Relaxed structures: MnFeSi2

One point defect at a time was put into MnFeSi2: Mn-on-Si antisite; Fe-on-Mn antisite; Mn-on-Fe antisite. The perfect cell has 32 atoms. Its lattice was held, and the atoms relaxed.

MnFeSi2 (P4/mmm), relaxed in r2SCAN:
{"group": "P4/mmm", "cell": {"a": 3.885, "c": 2.737}, "sites": [["Fe", "1c", 0.5, 0.5, 0], ["Mn", "1a", 0, 0, 0], ["Si", "2e", 0, 0.5, 0.5]]}

A neutral Mn-on-Si antisite in MnFeSi2 (P4/mmm), 32-atom cell, spin-polarized, relaxed in r2SCAN:
{"group": "Immm", "cell": {"a": 7.771, "b": 7.771, "c": 10.948}, "sites": [["Fe", "8l", 0, 0.2491, 0.3749], ["Fe", "8l", 0, 0.2532, 0.1267], ["Mn", "2a", 0, 0, 0], ["Mn", "8m", 0.2478, 0.5, 0.3698], ["Mn", "8m", 0.2497, 0, 0.3821], ["Si", "2b", 0, 0.5, 0.5], ["Si", "2c", 0, 0, 0.5], ["Si", "2d", 0, 0.5, 0], ["Si", "4i", 0, 0, 0.2487], ["Si", "4j", 0, 0.5, 0.2493], ["Si", "8k", 0.25, 0.25, 0.25], ["Si", "8n", 0.2486, 0.2397, 0]]}

A neutral Mn-on-Si antisite in MnFeSi2 (P4/mmm), 32-atom cell, spin-polarized, relaxed in PBEsol:
{"group": "Immm", "cell": {"a": 7.779, "b": 7.779, "c": 10.968}, "sites": [["Fe", "8l", 0, 0.2501, 0.3754], ["Fe", "8l", 0, 0.2524, 0.1262], ["Mn", "2a", 0, 0, 0], ["Mn", "8m", 0.2476, 0.5, 0.3737], ["Mn", "8m", 0.2498, 0, 0.3747], ["Si", "2b", 0, 0.5, 0.5], ["Si", "2c", 0, 0, 0.5], ["Si", "2d", 0, 0.5, 0], ["Si", "4i", 0, 0, 0.2482], ["Si", "4j", 0, 0.5, 0.2495], ["Si", "8k", 0.25, 0.25, 0.25], ["Si", "8n", 0.2478, 0.2484, 0]]}

A neutral Fe-on-Mn antisite in MnFeSi2 (P4/mmm), 32-atom cell, relaxed in r2SCAN:
{"group": "I4/mmm", "cell": {"a": 7.771, "c": 10.948}, "sites": [["Fe", "2a", 0, 0, 0], ["Fe", "8f", 0.25, 0.25, 0.25], ["Fe", "8h", 0.2487, 0.2487, 0], ["Mn", "2b", 0, 0, 0.5], ["Mn", "4c", 0, 0.5, 0], ["Mn", "4d", 0, 0.5, 0.25], ["Mn", "4e", 0, 0, 0.2486], ["Si", "16n", 0, 0.2493, 0.3751], ["Si", "16n", 0, 0.2503, 0.1253]]}

A neutral Fe-on-Mn antisite in MnFeSi2 (P4/mmm), 32-atom cell, relaxed in PBEsol:
{"group": "I4/mmm", "cell": {"a": 7.779, "c": 10.968}, "sites": [["Fe", "2a", 0, 0, 0], ["Fe", "8f", 0.25, 0.25, 0.25], ["Fe", "8h", 0.2489, 0.2489, 0], ["Mn", "2b", 0, 0, 0.5], ["Mn", "4c", 0, 0.5, 0], ["Mn", "4d", 0, 0.5, 0.25], ["Mn", "4e", 0, 0, 0.2489], ["Si", "16n", 0, 0.2496, 0.3751], ["Si", "16n", 0, 0.2503, 0.1252]]}

A neutral Mn-on-Fe antisite in MnFeSi2 (P4/mmm), 32-atom cell, spin-polarized, relaxed in r2SCAN:
{"group": "I4/mmm", "cell": {"a": 7.771, "c": 10.948}, "sites": [["Fe", "2a", 0, 0, 0], ["Fe", "4c", 0, 0.5, 0], ["Fe", "4d", 0, 0.5, 0.25], ["Fe", "4e", 0, 0, 0.2496], ["Mn", "2b", 0, 0, 0.5], ["Mn", "8f", 0.25, 0.25, 0.25], ["Mn", "8h", 0.2452, 0.2452, 0.5], ["Si", "16n", 0, 0.2495, 0.1248], ["Si", "16n", 0, 0.2537, 0.3704]]}

A neutral Mn-on-Fe antisite in MnFeSi2 (P4/mmm), 32-atom cell, spin-polarized, relaxed in PBEsol:
{"group": "I4/mmm", "cell": {"a": 7.779, "c": 10.968}, "sites": [["Fe", "2a", 0, 0, 0], ["Fe", "4c", 0, 0.5, 0], ["Fe", "4d", 0, 0.5, 0.25], ["Fe", "4e", 0, 0, 0.2497], ["Mn", "2b", 0, 0, 0.5], ["Mn", "8f", 0.25, 0.25, 0.25], ["Mn", "8h", 0.2499, 0.2499, 0], ["Si", "16n", 0, 0.2501, 0.1252], ["Si", "16n", 0, 0.2501, 0.3748]]}
